Relaxed structures: Zr3Si3N8

A uniaxial stress strained Zr3Si3N8 along [11-20]. Positive strain is tensile. Indices refer to the conventional cell of the ordered crystal (R-3m). The atoms and the rest of the lattice relaxed, so that the only stress is the imposed one.

Zr3Si3N8 (R-3m), +0.5% uniaxial strain along [11-20], relaxed in PBEsol (VASP):
{"group": "C2/m", "cell": {"a": 10.158, "b": 5.91, "c": 6.1, "beta": 123.9}, "sites": [["N", "4i", 0.2324, 0.5, 0.1962], ["N", "4i", 0.2483, 0, 0.2064], ["N", "8j", 0.021, 0.271, 0.7929], ["Si", "2b", 0, 0.5, 0], ["Si", "4e", 0.25, 0.25, 0], ["Zr", "2d", 0, 0.5, 0.5], ["Zr", "4i", 0.1232, 0, 0.3718]]}

Zr3Si3N8 (R-3m), +1% uniaxial strain along [11-20], relaxed in PBEsol (VASP):
{"group": "C2/m", "cell": {"a": 10.132, "b": 5.939, "c": 6.101, "beta": 123.99}, "sites": [["N", "4i", 0.233, 0.5, 0.1966], ["N", "4i", 0.2475, 0, 0.2059], ["N", "8j", 0.0208, 0.2719, 0.7927], ["Si", "2b", 0, 0.5, 0], ["Si", "4e", 0.25, 0.25, 0], ["Zr", "2d", 0, 0.5, 0.5], ["Zr", "4i", 0.1223, 0, 0.3712]]}

Zr3Si3N8 (R-3m), +1.5% uniaxial strain along [11-20], relaxed in PBEsol (VASP):
{"group": "C2/m", "cell": {"a": 10.109, "b": 5.969, "c": 6.099, "beta": 124.06}, "sites": [["N", "4i", 0.2336, 0.5, 0.1974], ["N", "4i", 0.2468, 0, 0.2056], ["N", "8j", 0.0209, 0.2727, 0.7928], ["Si", "2b", 0, 0.5, 0], ["Si", "4e", 0.25, 0.25, 0], ["Zr", "2d", 0, 0.5, 0.5], ["Zr", "4i", 0.1211, 0, 0.3702]]}

Zr3Si3N8 (R-3m), +1.5% uniaxial strain along [11-20], other dimensions held, relaxed in PBEsol (VASP):
{"group": "C2/m", "cell": {"a": 10.185, "b": 5.969, "c": 6.099, "beta": 123.83}, "sites": [["N", "4i", 0.2326, 0.5, 0.1971], ["N", "4i", 0.2482, 0, 0.2072], ["N", "8j", 0.0215, 0.2715, 0.793], ["Si", "2b", 0, 0.5, 0], ["Si", "4e", 0.25, 0.25, 0], ["Zr", "2d", 0, 0.5, 0.5], ["Zr", "4i", 0.1214, 0, 0.3697]]}
